Relaxed structures: TaCo3

In TaCo3, one Ta atom in 8 was replaced by Fe, Y or Pd. All runs used one cell of 32 atoms, in which the atoms and the lattice relaxed.

Fe substituting for Ta in TaCo3 (Pm-3m), 1 in 8, spin-polarized, relaxed in PBEsol:
{"group": "Pm-3m", "cell": {"a": 7.147}, "sites": [["Co", "12i", 0, 0.2446, 0.2446], ["Co", "12j", 0.2494, 0.2494, 0.5], ["Fe", "1a", 0, 0, 0], ["Ta", "1b", 0.5, 0.5, 0.5], ["Ta", "3c", 0, 0.5, 0.5], ["Ta", "3d", 0, 0, 0.5]]}

Fe substituting for Ta in TaCo3 (Pm-3m), 1 in 8, spin-polarized, relaxed in r2SCAN (doubtful):
{"group": "Pm-3m", "cell": {"a": 7.221}, "sites": [["Co", "12i", 0, 0.244, 0.244], ["Co", "12j", 0.2489, 0.2489, 0.5], ["Fe", "1a", 0, 0, 0], ["Ta", "1b", 0.5, 0.5, 0.5], ["Ta", "3c", 0, 0.5, 0.5], ["Ta", "3d", 0, 0, 0.5]]}

Y substituting for Ta in TaCo3 (Pm-3m), 1 in 8, relaxed in PBEsol:
{"group": "Pm-3m", "cell": {"a": 7.217}, "sites": [["Co", "12i", 0, 0.2571, 0.2571], ["Co", "12j", 0.251, 0.251, 0.5], ["Ta", "1b", 0.5, 0.5, 0.5], ["Ta", "3c", 0, 0.5, 0.5], ["Ta", "3d", 0, 0, 0.5], ["Y", "1a", 0, 0, 0]]}

Y substituting for Ta in TaCo3 (Pm-3m), 1 in 8, relaxed in r2SCAN:
{"group": "Pm-3m", "cell": {"a": 7.243}, "sites": [["Co", "12i", 0, 0.2573, 0.2573], ["Co", "12j", 0.2511, 0.2511, 0.5], ["Ta", "1b", 0.5, 0.5, 0.5], ["Ta", "3c", 0, 0.5, 0.5], ["Ta", "3d", 0, 0, 0.5], ["Y", "1a", 0, 0, 0]]}

Pd substituting for Ta in TaCo3 (Pm-3m), 1 in 8, spin-polarized, relaxed in PBEsol:
{"group": "Pm-3m", "cell": {"a": 7.196}, "sites": [["Co", "12i", 0, 0.2477, 0.2477], ["Co", "12j", 0.2496, 0.2496, 0.5], ["Pd", "1a", 0, 0, 0], ["Ta", "1b", 0.5, 0.5, 0.5], ["Ta", "3c", 0, 0.5, 0.5], ["Ta", "3d", 0, 0, 0.5]]}

Pd substituting for Ta in TaCo3 (Pm-3m), 1 in 8, spin-polarized, relaxed in r2SCAN:
{"group": "Pm-3m", "cell": {"a": 7.243}, "sites": [["Co", "12i", 0, 0.2466, 0.2466], ["Co", "12j", 0.249, 0.249, 0.5], ["Pd", "1a", 0, 0, 0], ["Ta", "1b", 0.5, 0.5, 0.5], ["Ta", "3c", 0, 0.5, 0.5], ["Ta", "3d", 0, 0, 0.5]]}
